Relaxed structures: SnGeBi4Se8

In a sheet of SnGeBi4Se8, a fraction x of the Bi atoms was replaced by Sb. Every composition used one cell of 14 atoms with 4 of these sites, and the atoms and the in-plane lattice relaxed.

A sheet of SnGeBi3SbSe8, relaxed in PBEsol (VASP):
14
Lattice="7.0287 0 0 0 4.0586 0 0 0 23.4754" pbc="T T F"
Se 0.007 0 6.438
Se 3.499 2.029 6.461
Bi 5.854 2.029 7.999
Bi 2.339 0 8.075
Se 4.703 0 9.988
Se 1.146 2.029 10.015
Sb 0.012 0 11.903
Bi 3.502 2.029 11.856
Se 2.281 0 13.489
Se 5.91 2.029 13.459
Sn 4.69 0 15.619
Ge 1.191 2.029 15.65
Se 0.115 0 16.931
Se 3.409 2.029 16.986

A sheet of SnGeBi3SbSe8, relaxed in LDA (CP2K):
14
Lattice="6.9789 0 0 0 4.03 0 0 0 23.4754" pbc="T T F"
Se 0.009 0 6.466
Se 3.474 2.015 6.49
Bi 5.814 2.015 8.027
Bi 2.325 0 8.107
Se 4.673 0 10.001
Se 1.138 2.015 10.028
Sb 0.01 0 11.908
Bi 3.478 2.015 11.859
Se 2.271 0 13.494
Se 5.862 2.015 13.468
Sn 4.655 0 15.586
Ge 1.179 2.015 15.609
Se 0.11 0 16.889
Se 3.384 2.015 16.938

A sheet of SnGeBi2Sb2Se8, relaxed in PBEsol (VASP):
14
Lattice="7.0032 0 0 0 4.0359 0 0 0 23.2772" pbc="T T F"
Se 6.909 0 6.429
Se 3.601 2.018 6.367
Bi 2.346 0 7.926
Sb 5.823 2.018 7.976
Se 4.645 0 9.88
Se 1.185 2.018 9.855
Bi 6.998 0 11.749
Sb 3.5 2.018 11.758
Se 2.371 0 13.356
Se 5.781 2.018 13.37
Ge 1.2 2.018 15.52
Sn 4.659 0 15.553
Se 0.143 0 16.814
Se 3.362 2.018 16.917

A sheet of SnGeBi2Sb2Se8, relaxed in LDA (CP2K):
14
Lattice="6.9554 0 0 0 4.0094 0 0 0 23.2772" pbc="T T F"
Se 3.571 2.005 6.397
Se 6.869 0 6.452
Bi 2.33 0 7.956
Sb 5.787 2.005 8.004
Se 4.616 0 9.896
Se 1.176 2.005 9.872
Bi 6.952 0 11.757
Sb 3.477 2.005 11.765
Se 2.351 0 13.365
Se 5.75 2.005 13.38
Sn 4.627 0 15.514
Ge 1.183 2.005 15.478
Se 0.132 0 16.772
Se 3.343 2.005 16.863

A sheet of SnGeBiSb3Se8, relaxed in PBEsol (VASP):
14
Lattice="6.9591 0 0 0 4.0147 0 0 0 23.079" pbc="T T F"
Se 6.939 0 6.349
Se 3.486 2.007 6.314
Sb 2.315 0 7.818
Sb 5.795 2.007 7.903
Se 1.185 2.007 9.702
Se 4.601 0 9.756
Bi 6.954 0 11.581
Sb 3.485 2.007 11.682
Se 2.349 0 13.262
Se 5.758 2.007 13.256
Sn 4.633 0 15.45
Ge 1.2 2.007 15.433
Se 0.144 0 16.731
Se 3.349 2.007 16.836

A sheet of SnGeBiSb3Se8, relaxed in LDA (CP2K):
14
Lattice="6.9135 0 0 0 3.9895 0 0 0 23.079" pbc="T T F"
Se 3.466 1.995 6.34
Se 6.896 0 6.373
Sb 2.303 0 7.848
Sb 5.76 1.995 7.93
Se 1.179 1.995 9.724
Se 4.573 0 9.775
Bi 6.911 0 11.596
Sb 3.463 1.995 11.69
Se 2.329 0 13.271
Se 5.729 1.995 13.267
Sn 4.601 0 15.41
Ge 1.181 1.995 15.389
Se 0.133 0 16.684
Se 3.328 1.995 16.777

A sheet of SnGeSb4Se8, relaxed in LDA (CP2K):
14
Lattice="6.8814 0 0 0 3.971 0 0 0 22.8808" pbc="T T F"
Se 6.877 0 6.278
Se 3.442 1.985 6.276
Sb 2.296 0 7.825
Sb 5.734 1.985 7.816
Se 4.58 0 9.695
Se 1.15 1.985 9.685
Sb 0.002 0 11.531
Sb 3.435 1.985 11.545
Se 2.278 0 13.144
Se 5.743 1.985 13.129
Sn 4.583 0 15.264
Ge 1.167 1.985 15.269
Se 0.116 0 16.574
Se 3.327 1.985 16.644
